Relaxed structures from a DFT study of N on C's site in C (Fd-3m); neutral

They can include metastable forms, forms that only their symmetry keeps from distorting, and reference structures, such as a clean host or a free molecule. Many lattices were held, and may come from another functional.

A supercell with the defect (63 C and 1 N atoms, net moment 1 μB), relaxed in r2SCAN:
64
Lattice="0 0 7.1222 0 -7.1222 0 7.1222 0 0" pbc="T T T"
N 0.576 -6.808 0.314
C 4.013 -6.678 0.444
C 2.215 -4.915 0.449
C 0.446 -3.122 0.444
C 4.001 -3.11 0.448
C 2.247 -1.357 0.437
C 5.805 -1.325 0.449
C 5.769 -4.878 0.47
C 3.114 -5.788 1.334
C 1.324 -4.015 1.336
C 4.875 -3.985 1.337
C 3.12 -2.23 1.332
C 6.678 -2.224 1.334
C 1.356 -0.466 1.291
C 4.905 -0.434 1.336
C 6.529 -5.639 1.483
C 2.215 -6.673 2.207
C 5.769 -6.652 2.244
C 0.42 -4.878 2.244
C 3.995 -4.892 2.23
C 2.222 -3.119 2.221
C 5.782 -3.105 2.23
C 0.441 -1.325 2.207
C 4.009 -1.332 2.221
C 1.324 -5.787 3.107
C 4.875 -5.785 3.137
C 3.109 -4.005 3.117
C 6.676 -3.985 3.137
C 1.336 -2.222 3.107
C 4.896 -2.219 3.117
C 3.112 -0.445 3.107
C 6.677 -0.434 3.107
C 0.446 -6.678 4
C 4.001 -6.674 4.012
C 2.222 -4.901 4.003
C 5.782 -4.892 4.017
C 0.442 -3.11 4.012
C 4.006 -3.116 4.006
C 2.229 -1.339 3.996
C 5.791 -1.332 4.003
C 3.12 -5.79 4.892
C 6.678 -5.788 4.898
C 1.336 -4.015 4.9
C 4.896 -4.005 4.904
C 3.119 -2.229 4.893
C 6.681 -2.23 4.892
C 1.342 -0.452 4.882
C 4.905 -0.445 4.9
C 2.247 -6.685 5.766
C 5.805 -6.673 5.798
C 0.441 -4.915 5.798
C 4.009 -4.901 5.79
C 2.229 -3.127 5.784
C 5.791 -3.119 5.79
C 0.453 -1.357 5.766
C 4.017 -1.339 5.784
C 1.356 -5.831 6.657
C 4.905 -5.787 6.688
C 3.112 -4.015 6.677
C 6.677 -4.015 6.688
C 1.342 -2.24 6.67
C 4.905 -2.222 6.677
C 3.131 -0.452 6.67
C 6.722 -0.466 6.657

A supercell with the defect (215 C and 1 N atoms, net moment 1 μB), relaxed in r2SCAN:
216
Lattice="0 0 10.6834 0 -10.6834 0 10.6834 0 0" pbc="T T T"
N 0.579 -10.372 0.311
C 4.01 -10.242 0.442
C 7.571 -10.235 0.449
C 2.213 -8.477 0.449
C 5.785 -8.457 0.446
C 0.442 -6.68 0.449
C 4.001 -6.683 0.446
C 2.226 -4.901 0.444
C 5.784 -4.894 0.447
C 9.348 -4.895 0.446
C 0.449 -3.12 0.442
C 4.014 -3.123 0.442
C 7.573 -3.111 0.446
C 2.251 -1.361 0.435
C 5.791 -1.335 0.444
C 9.368 -1.323 0.449
C 9.326 -8.436 0.473
C 7.553 -6.663 0.451
C 3.114 -9.351 1.332
C 6.674 -9.345 1.339
C 1.321 -7.575 1.338
C 4.893 -7.568 1.336
C 8.431 -7.54 1.341
C 3.112 -5.791 1.336
C 6.668 -5.778 1.337
C 10.235 -5.784 1.339
C 1.336 -4.008 1.334
C 4.898 -4.007 1.334
C 8.458 -4.002 1.336
C 3.128 -2.238 1.33
C 6.681 -2.222 1.336
C 10.242 -2.224 1.332
C 1.357 -0.467 1.289
C 4.899 -0.446 1.334
C 8.465 -0.431 1.338
C 10.086 -9.196 1.488
C 2.213 -10.234 2.206
C 5.785 -10.237 2.226
C 9.326 -10.21 2.247
C 4.002 -8.459 2.225
C 0.417 -8.436 2.247
C 7.554 -8.449 2.234
C 2.22 -6.681 2.225
C 5.78 -6.673 2.228
C 9.339 -6.664 2.234
C 0.444 -4.895 2.226
C 4.004 -4.897 2.225
C 7.564 -4.89 2.228
C 2.228 -3.117 2.221
C 5.788 -3.114 2.225
C 9.349 -3.112 2.225
C 0.441 -1.323 2.206
C 4.008 -1.338 2.221
C 7.571 -1.329 2.225
C 1.321 -9.345 3.109
C 4.893 -9.347 3.116
C 8.431 -9.342 3.143
C 3.111 -7.568 3.115
C 6.668 -7.562 3.121
C 10.233 -7.54 3.143
C 1.332 -5.785 3.118
C 4.892 -5.785 3.117
C 8.453 -5.778 3.121
C 3.115 -4.006 3.115
C 6.676 -4.002 3.117
C 10.237 -4.002 3.116
C 1.336 -2.218 3.105
C 4.897 -2.225 3.115
C 8.459 -2.221 3.115
C 3.108 -0.446 3.105
C 6.675 -0.441 3.118
C 10.236 -0.431 3.109
C 0.442 -10.235 4.003
C 4.001 -10.237 4
C 7.553 -10.233 4.021
C 2.22 -8.458 4.002
C 5.78 -8.456 4.01
C 9.339 -8.449 4.02
C 0.44 -6.663 4.021
C 4.002 -6.677 4.006
C 7.563 -6.673 4.011
C 2.225 -4.896 4.005
C 5.785 -4.895 4.007
C 9.346 -4.89 4.01
C 0.444 -3.111 4
C 4.006 -3.116 4.004
C 7.567 -3.112 4.006
C 2.224 -1.334 4
C 5.786 -1.334 4.005
C 9.349 -1.329 4.002
C 3.112 -9.348 4.893
C 6.668 -9.346 4.905
C 10.235 -9.345 4.9
C 1.332 -7.565 4.898
C 4.892 -7.566 4.898
C 8.453 -7.562 4.906
C 3.114 -5.787 4.897
C 6.674 -5.784 4.899
C 10.236 -5.778 4.905
C 1.335 -4.004 4.894
C 4.896 -4.005 4.896
C 8.457 -4.002 4.898
C 3.116 -2.226 4.892
C 6.677 -2.223 4.897
C 10.238 -2.222 4.893
C 1.334 -0.444 4.892
C 4.894 -0.445 4.894
C 8.455 -0.441 4.898
C 2.226 -10.239 5.783
C 5.784 -10.237 5.789
C 9.348 -10.237 5.788
C 0.444 -8.457 5.788
C 4.004 -8.459 5.786
C 7.564 -8.456 5.793
C 2.225 -6.679 5.788
C 5.785 -6.677 5.789
C 9.346 -6.673 5.793
C 0.444 -4.894 5.789
C 4.006 -4.898 5.786
C 7.567 -4.895 5.789
C 2.227 -3.117 5.782
C 5.788 -3.116 5.786
C 9.349 -3.114 5.786
C 0.446 -1.335 5.783
C 4.008 -1.337 5.782
C 7.569 -1.334 5.788
C 1.336 -9.349 6.675
C 4.898 -9.349 6.676
C 8.458 -9.347 6.681
C 3.115 -7.569 6.677
C 6.676 -7.566 6.682
C 10.237 -7.568 6.681
C 1.335 -5.79 6.679
C 4.896 -5.787 6.678
C 8.457 -5.785 6.682
C 3.117 -4.009 6.675
C 6.678 -4.005 6.678
C 10.239 -4.007 6.676
C 1.338 -2.229 6.671
C 4.899 -2.226 6.675
C 8.459 -2.225 6.677
C 3.12 -0.447 6.671
C 6.68 -0.445 6.679
C 10.24 -0.446 6.675
C 0.449 -10.242 7.563
C 4.014 -10.241 7.56
C 7.573 -10.237 7.573
C 2.228 -8.462 7.566
C 5.788 -8.459 7.57
C 9.349 -8.459 7.571
C 0.444 -6.683 7.573
C 4.006 -6.68 7.568
C 7.567 -6.677 7.572
C 2.227 -4.902 7.566
C 5.788 -4.898 7.568
C 9.349 -4.897 7.57
C 0.448 -3.123 7.56
C 4.009 -3.119 7.564
C 7.57 -3.116 7.568
C 2.232 -1.342 7.558
C 5.792 -1.337 7.566
C 9.353 -1.338 7.566
C 3.128 -9.353 8.446
C 10.244 -2.238 8.446
C 1.345 -0.455 8.442
C 10.242 -9.351 8.46
C 6.681 -9.348 8.462
C 1.336 -7.578 8.466
C 4.897 -7.569 8.459
C 8.459 -7.568 8.463
C 3.116 -5.792 8.458
C 6.677 -5.787 8.46
C 10.238 -5.791 8.462
C 1.338 -4.013 8.454
C 4.899 -4.009 8.457
C 8.459 -4.006 8.459
C 3.121 -2.231 8.453
C 6.682 -2.226 8.458
C 4.903 -0.447 8.454
C 8.469 -0.446 8.466
C 2.251 -10.248 9.323
C 5.791 -10.239 9.348
C 4.008 -8.462 9.346
C 2.224 -6.684 9.35
C 5.786 -6.679 9.349
C 0.446 -4.901 9.348
C 4.008 -4.902 9.347
C 7.569 -4.896 9.349
C 2.232 -3.126 9.342
C 5.792 -3.117 9.347
C 9.353 -3.117 9.346
C 0.455 -1.361 9.323
C 4.016 -1.342 9.342
C 7.574 -1.334 9.35
C 9.368 -10.234 9.361
C 0.441 -8.477 9.361
C 7.571 -8.458 9.354
C 9.349 -6.681 9.354
C 1.357 -9.394 10.217
C 4.899 -9.349 10.238
C 3.108 -7.578 10.238
C 6.675 -7.565 10.242
C 1.334 -5.791 10.24
C 4.894 -5.79 10.239
C 8.455 -5.785 10.242
C 3.12 -4.013 10.236
C 6.68 -4.004 10.239
C 10.24 -4.008 10.238
C 1.345 -2.241 10.229
C 4.903 -2.229 10.236
C 8.469 -2.218 10.238
C 3.131 -0.455 10.229
C 10.285 -0.467 10.217
C 6.682 -0.444 10.24
C 8.465 -9.345 10.253
C 10.236 -7.575 10.253

A supercell with the defect (63 C and 1 N atoms, net moment 1 μB), relaxed in HSE06 with r2SCAN's correction to the forces for the k-mesh:
64
Lattice="0 0 7.0868 0 -7.0868 0 7.0868 0 0" pbc="T T T"
N 0.575 -6.776 0.311
C 3.992 -6.645 0.442
C 2.204 -4.891 0.447
C 0.444 -3.106 0.442
C 3.981 -3.095 0.446
C 2.236 -1.35 0.436
C 5.776 -1.318 0.447
C 5.739 -4.853 0.466
C 3.098 -5.758 1.33
C 1.316 -3.993 1.332
C 4.85 -3.964 1.332
C 3.103 -2.217 1.328
C 6.643 -2.212 1.33
C 1.346 -0.46 1.286
C 4.879 -0.431 1.332
C 6.498 -5.612 1.475
C 2.204 -6.64 2.197
C 5.739 -6.621 2.234
C 0.42 -4.853 2.234
C 3.976 -4.868 2.219
C 2.211 -3.103 2.211
C 5.754 -3.09 2.219
C 0.439 -1.318 2.197
C 3.989 -1.325 2.211
C 1.316 -5.756 3.094
C 4.85 -5.755 3.123
C 3.092 -3.984 3.104
C 6.641 -3.964 3.123
C 1.327 -2.209 3.094
C 4.87 -2.206 3.104
C 3.095 -0.441 3.094
C 6.642 -0.431 3.094
C 0.444 -6.645 3.981
C 3.981 -6.641 3.993
C 2.211 -4.876 3.984
C 5.754 -4.868 3.997
C 0.44 -3.095 3.993
C 3.986 -3.101 3.987
C 2.218 -1.332 3.976
C 5.762 -1.325 3.984
C 3.103 -5.759 4.87
C 6.643 -5.758 4.875
C 1.327 -3.993 4.878
C 4.87 -3.984 4.881
C 3.102 -2.216 4.871
C 6.645 -2.217 4.87
C 1.334 -0.448 4.86
C 4.879 -0.441 4.878
C 2.236 -6.652 5.737
C 0.451 -1.35 5.737
C 5.776 -6.64 5.769
C 0.439 -4.89 5.769
C 3.989 -4.876 5.762
C 2.218 -3.111 5.755
C 5.762 -3.103 5.762
C 3.997 -1.332 5.755
C 1.346 -5.801 6.627
C 3.095 -3.993 6.646
C 1.334 -2.227 6.64
C 4.879 -2.209 6.646
C 6.687 -0.46 6.627
C 3.113 -0.448 6.64
C 4.879 -5.756 6.657
C 6.642 -3.993 6.657

A supercell with the defect (63 C and 1 N atoms, net moment 1 μB), relaxed in PBEsol with r2SCAN's correction to the forces for the k-mesh:
64
Lattice="0 0 7.1099 0 -7.1099 0 7.1099 0 0" pbc="T T T"
N 0.573 -6.795 0.316
C 4.005 -6.667 0.444
C 2.211 -4.906 0.449
C 0.445 -3.117 0.444
C 3.994 -3.105 0.447
C 2.242 -1.354 0.437
C 5.794 -1.322 0.449
C 5.76 -4.871 0.468
C 3.108 -5.776 1.334
C 1.321 -4.006 1.336
C 4.867 -3.978 1.337
C 3.113 -2.224 1.333
C 6.665 -2.219 1.334
C 1.35 -0.461 1.292
C 4.894 -0.433 1.336
C 6.524 -5.635 1.475
C 2.211 -6.661 2.205
C 5.76 -6.642 2.239
C 0.421 -4.871 2.239
C 3.99 -4.884 2.226
C 2.218 -3.113 2.218
C 5.773 -3.101 2.226
C 0.44 -1.322 2.205
C 4.002 -1.33 2.218
C 1.321 -5.774 3.105
C 4.867 -5.773 3.133
C 3.102 -3.997 3.114
C 6.662 -3.978 3.133
C 1.331 -2.216 3.104
C 4.885 -2.214 3.114
C 3.105 -0.443 3.104
C 6.663 -0.433 3.105
C 0.445 -6.667 3.994
C 3.994 -6.663 4.006
C 2.218 -4.892 3.997
C 5.773 -4.884 4.01
C 0.442 -3.105 4.006
C 4 -3.111 4
C 2.225 -1.336 3.99
C 5.781 -1.33 3.997
C 3.113 -5.777 4.886
C 6.665 -5.776 4.891
C 1.331 -4.006 4.894
C 4.885 -3.997 4.897
C 3.112 -2.223 4.887
C 6.666 -2.224 4.886
C 1.338 -0.449 4.876
C 4.895 -0.443 4.894
C 2.242 -6.673 5.757
C 5.794 -6.661 5.788
C 0.44 -4.906 5.788
C 4.002 -4.892 5.781
C 2.225 -3.121 5.774
C 5.781 -3.113 5.781
C 0.452 -1.354 5.757
C 4.01 -1.336 5.774
C 1.35 -5.818 6.649
C 6.707 -0.461 6.649
C 4.894 -5.774 6.678
C 3.105 -4.006 6.668
C 6.663 -4.006 6.678
C 1.338 -2.234 6.662
C 4.895 -2.216 6.668
C 3.123 -0.449 6.662
